Relaxed structures: InAlPAs

In InAlPAs, every In atom was replaced by Sc, Y, La or Tl. Each began in the structure of InAlPAs, and the atoms and the lattice relaxed within its symmetry.

InAlPAs (Cc), relaxed in HSE06 (our DFT code):
{"group": "Cc", "cell": {"a": 8.186, "b": 8.186, "c": 7.047, "beta": 125.19}, "sites": [["Al", "4a", 0.0052, 0.3813, 0.7499], ["As", "4a", 0.1384, 0.1381, 0], ["In", "4a", 0.4941, 0.3703, 0.75], ["P", "4a", 0.1123, 0.3881, 0.5]]}

InAlPAs (Cc), relaxed in r2SCAN (our DFT code):
{"group": "Cc", "cell": {"a": 8.189, "b": 8.188, "c": 7.048, "beta": 125.2}, "sites": [["Al", "4a", 0.005, 0.3811, 0.75], ["As", "4a", 0.1388, 0.1383, 0], ["In", "4a", 0.4942, 0.3704, 0.75], ["P", "4a", 0.112, 0.3885, 0.5]]}

InAlPAs (Cc), relaxed in WC (GPAW):
{"group": "Cc", "cell": {"a": 8.164, "b": 8.163, "c": 7.035, "beta": 125.16}, "sites": [["Al", "4a", 0.0054, 0.3816, 0.7499], ["As", "4a", 0.138, 0.1377, 0], ["In", "4a", 0.4939, 0.3701, 0.75], ["P", "4a", 0.1127, 0.3877, 0.5]]}

InAlPAs (Cc), relaxed in TM (VASP):
{"group": "Cc", "cell": {"a": 8.154, "b": 8.152, "c": 7.011, "beta": 125.2}, "sites": [["Al", "4a", 0.0053, 0.3816, 0.7499], ["As", "4a", 0.1393, 0.1389, 0.0001], ["In", "4a", 0.4939, 0.3704, 0.75], ["P", "4a", 0.1115, 0.3889, 0.4999]]}

InAlPAs (Cc), relaxed in rev-vdW-DF2 (CP2K):
{"group": "Cc", "cell": {"a": 8.262, "b": 8.261, "c": 7.102, "beta": 125.19}, "sites": [["Al", "4a", 0.0057, 0.3819, 0.75], ["As", "4a", 0.1396, 0.139, 0], ["In", "4a", 0.4936, 0.3697, 0.75], ["P", "4a", 0.1112, 0.3894, 0.5]]}

ScAlPAs (Cc), relaxed in HSE06 (our DFT code):
{"group": "Cc", "cell": {"a": 8.355, "b": 8.361, "c": 6.918, "beta": 126.28}, "sites": [["Al", "4a", 0.005, 0.3801, 0.7499], ["As", "4a", 0.139, 0.1368, 0.0002], ["P", "4a", 0.1129, 0.3893, 0.4996], ["Sc", "4a", 0.4932, 0.3691, 0.7504]]}

ScAlPAs (Cc), relaxed in r2SCAN (our DFT code):
{"group": "Cc", "cell": {"a": 8.353, "b": 8.361, "c": 6.917, "beta": 126.33}, "sites": [["Al", "4a", 0.0049, 0.38, 0.7499], ["As", "4a", 0.1386, 0.1366, 0.0001], ["P", "4a", 0.1129, 0.3892, 0.4996], ["Sc", "4a", 0.4936, 0.3694, 0.7504]]}

ScAlPAs (Cc), relaxed in WC (GPAW):
{"group": "Cc", "cell": {"a": 8.427, "b": 8.463, "c": 6.762, "beta": 127.64}, "sites": [["Al", "4a", 0.0051, 0.3805, 0.7496], ["As", "4a", 0.1372, 0.1361, 0.9998], ["P", "4a", 0.1139, 0.3882, 0.4989], ["Sc", "4a", 0.4938, 0.3694, 0.7517]]}

ScAlPAs (Cc), relaxed in rev-vdW-DF2 (CP2K):
{"group": "Cc", "cell": {"a": 8.396, "b": 8.419, "c": 6.91, "beta": 126.46}, "sites": [["Al", "4a", 0.0055, 0.381, 0.7497], ["As", "4a", 0.1372, 0.1357, 0], ["P", "4a", 0.1142, 0.3881, 0.4993], ["Sc", "4a", 0.4931, 0.369, 0.7511]]}

YAlPAs (Cc), relaxed in PBEsol (our DFT code):
{"group": "Cc", "cell": {"a": 8.116, "b": 10.162, "c": 5.722, "beta": 133.31}, "sites": [["Al", "4a", 0.4908, 0.1346, 0.2539], ["As", "4a", 0.0836, 0.3997, 0.4163], ["P", "4a", 0.0916, 0.1424, 0.9195], ["Y", "4a", 0.0839, 0.1256, 0.4103]]}

YAlPAs (Cc), relaxed in r2SCAN (our DFT code):
{"group": "Cc", "cell": {"a": 8.303, "b": 10.141, "c": 5.898, "beta": 133.72}, "sites": [["Al", "4a", 0.4895, 0.133, 0.2437], ["As", "4a", 0.0806, 0.4003, 0.4253], ["P", "4a", 0.1008, 0.1462, 0.9286], ["Y", "4a", 0.079, 0.1243, 0.4025]]}

YAlPAs (Cc), relaxed in WC (GPAW):
{"group": "Cc", "cell": {"a": 8.125, "b": 10.178, "c": 5.724, "beta": 133.34}, "sites": [["Al", "4a", 0.4911, 0.1348, 0.2552], ["As", "4a", 0.0836, 0.3995, 0.4165], ["P", "4a", 0.092, 0.1421, 0.9194], ["Y", "4a", 0.0833, 0.1256, 0.4089]]}

YAlPAs (Cc), relaxed in TM (VASP):
{"group": "Cc", "cell": {"a": 8.133, "b": 10.147, "c": 5.763, "beta": 133.32}, "sites": [["Al", "4a", 0.4879, 0.1343, 0.2459], ["As", "4a", 0.0844, 0.401, 0.418], ["P", "4a", 0.0916, 0.1444, 0.9209], ["Y", "4a", 0.0861, 0.1255, 0.4153]]}

YAlPAs (Cc), relaxed in rev-vdW-DF2 (CP2K):
{"group": "Cc", "cell": {"a": 8.217, "b": 10.244, "c": 5.793, "beta": 133.36}, "sites": [["Al", "4a", 0.4901, 0.1353, 0.2521], ["As", "4a", 0.0827, 0.3997, 0.4182], ["P", "4a", 0.0953, 0.1428, 0.9229], ["Y", "4a", 0.0819, 0.1254, 0.4068]]}

TlAlPAs (Cc), relaxed in HSE06 (our DFT code):
{"group": "Cc", "cell": {"a": 8.265, "b": 8.264, "c": 7.107, "beta": 125.18}, "sites": [["Al", "4a", 0.0052, 0.3819, 0.7499], ["As", "4a", 0.142, 0.1418, 0.0001], ["P", "4a", 0.1088, 0.3914, 0.4999], ["Tl", "4a", 0.494, 0.3708, 0.7501]]}

TlAlPAs (Cc), relaxed in r2SCAN (our DFT code):
{"group": "Cc", "cell": {"a": 8.282, "b": 8.281, "c": 7.114, "beta": 125.21}, "sites": [["Al", "4a", 0.0051, 0.3816, 0.7499], ["As", "4a", 0.1431, 0.1428, 0.0001], ["P", "4a", 0.1077, 0.3926, 0.4999], ["Tl", "4a", 0.494, 0.3709, 0.7501]]}

TlAlPAs (Cc), relaxed in WC (GPAW):
{"group": "Cc", "cell": {"a": 8.249, "b": 8.247, "c": 7.1, "beta": 125.14}, "sites": [["Al", "4a", 0.0054, 0.3822, 0.7498], ["As", "4a", 0.1421, 0.1419, 0.0002], ["P", "4a", 0.1088, 0.3914, 0.4999], ["Tl", "4a", 0.4937, 0.3707, 0.7501]]}

TlAlPAs (Cc), relaxed in TM (VASP):
{"group": "Cc", "cell": {"a": 8.243, "b": 8.241, "c": 7.075, "beta": 125.2}, "sites": [["Al", "4a", 0.0054, 0.3821, 0.7498], ["As", "4a", 0.1437, 0.1434, 0.0003], ["P", "4a", 0.1072, 0.393, 0.4997], ["Tl", "4a", 0.4937, 0.371, 0.7501]]}

TlAlPAs (Cc), relaxed in rev-vdW-DF2 (CP2K):
{"group": "Cc", "cell": {"a": 8.372, "b": 8.369, "c": 7.177, "beta": 125.2}, "sites": [["Al", "4a", 0.0056, 0.3829, 0.7497], ["As", "4a", 0.1445, 0.1446, 0.0003], ["P", "4a", 0.1062, 0.3938, 0.4997], ["Tl", "4a", 0.4937, 0.3714, 0.7502]]}

LaAlPAs (Cc), held on the lattice of InAlPAs, relaxed in HSE06 (our DFT code):
{"group": "Cc", "cell": {"a": 8.186, "b": 8.186, "c": 7.047, "beta": 125.19}, "sites": [["Al", "4a", 0.0318, 0.3316, 0.765], ["As", "4a", 0.1681, 0.1066, 0.0387], ["La", "4a", 0.3986, 0.2024, 0.6238], ["P", "4a", 0.1514, 0.4581, 0.5725]]}

LaAlPAs (Cc), held on the lattice of InAlPAs, relaxed in PBEsol (our DFT code):
{"group": "Cc", "cell": {"a": 8.163, "b": 8.162, "c": 7.033, "beta": 125.16}, "sites": [["Al", "4a", 0.0214, 0.3325, 0.7554], ["As", "4a", 0.155, 0.0933, 0.0131], ["La", "4a", 0.4163, 0.2137, 0.6494], ["P", "4a", 0.1573, 0.471, 0.582]]}

LaAlPAs (Cc), held on the lattice of InAlPAs, relaxed in r2SCAN (our DFT code):
{"group": "Cc", "cell": {"a": 8.189, "b": 8.188, "c": 7.048, "beta": 125.2}, "sites": [["Al", "4a", 0.0279, 0.3335, 0.7625], ["As", "4a", 0.1642, 0.102, 0.0257], ["La", "4a", 0.4071, 0.2113, 0.6363], ["P", "4a", 0.1508, 0.4634, 0.5754]]}

LaAlPAs (Cc), held on the lattice of InAlPAs, relaxed in WC (GPAW):
{"group": "Cc", "cell": {"a": 8.164, "b": 8.163, "c": 7.035, "beta": 125.16}, "sites": [["Al", "4a", 0.0203, 0.3328, 0.7546], ["As", "4a", 0.1536, 0.0916, 0.01], ["La", "4a", 0.4187, 0.2162, 0.6524], ["P", "4a", 0.1575, 0.4724, 0.583]]}

LaAlPAs (Cc), held on the lattice of InAlPAs, relaxed in TM (VASP):
{"group": "Cc", "cell": {"a": 8.153, "b": 8.151, "c": 7.011, "beta": 125.2}, "sites": [["Al", "4a", 0.0199, 0.3337, 0.7536], ["As", "4a", 0.1547, 0.0929, 0.0076], ["La", "4a", 0.4183, 0.2176, 0.6545], ["P", "4a", 0.157, 0.4755, 0.5843]]}

LaAlPAs (Cc), held on the lattice of InAlPAs, relaxed in rev-vdW-DF2 (CP2K):
{"group": "Cc", "cell": {"a": 8.262, "b": 8.261, "c": 7.102, "beta": 125.19}, "sites": [["Al", "4a", 0.0253, 0.3322, 0.7579], ["As", "4a", 0.1596, 0.0979, 0.0232], ["La", "4a", 0.4103, 0.2114, 0.6404], ["P", "4a", 0.1548, 0.4661, 0.5785]]}
